Computed properties of GeZnO2 (Pmma)

GeZnO2 was derived from SnZnO2 (Pmma; itself made from SnO by substitution) by replacing Sn by Ge.

How was it computed?
rev-vdW-DF2: plane-wave DFT (VASP), gave the structure
r2SCAN: meta-GGA DFT (VASP), at the rev-vdW-DF2 geometry

Computing times, on virtual CPUs of a shared server
Method | k-points | One run
rev-vdW-DF2 (VASP) | 7×7×8 | 3 min on 2 CPUs
r2SCAN (VASP) | 7×7×8 | 7 min on 6 CPUs
One run is the wall time to compute the 8-atom cell from scratch, at fixed geometry with those k-points, plus any analysis of its bands, orbitals and charges, which differs between methods.

A machine-learned potential finds that this structure, once disturbed, distorts and gains at least 271 meV per atom.

What does the calculation predict?
Property | rev-vdW-DF2 | r2SCAN
Band gap (eV) | 0.05 | 0.22
Formation energy (eV/atom) | −1.145 | n/a
Volume per atom (Å³) | 15.53 | n/a

The rev-vdW-DF2 gap is so narrow that the bands may be crossed or inverted. In Quantum ESPRESSO, rev-vdW-DF2 gives a band gap of 0.15 eV. Local-orbital LDA in the program CP2K disagrees on the volume per atom, giving 14.17 Å³.

Where are the atoms?
The crystal is orthorhombic (Pmma). Its primitive cell in extended XYZ format, in Å:
8
Lattice="5.3405 0 0 0 5.3832 0 0 0 4.3221" pbc="T T T"
O 2.67 3.974 0
O 2.67 1.409 0
O 0 1.409 0
O 0 3.974 0
Zn 4.005 0 0.513
Zn 1.335 0 3.809
Ge 1.335 2.692 0.976
Ge 4.005 2.692 3.346

Zn has 4 O at 2.01 Å; Ge has 4 O at 2.09 Å.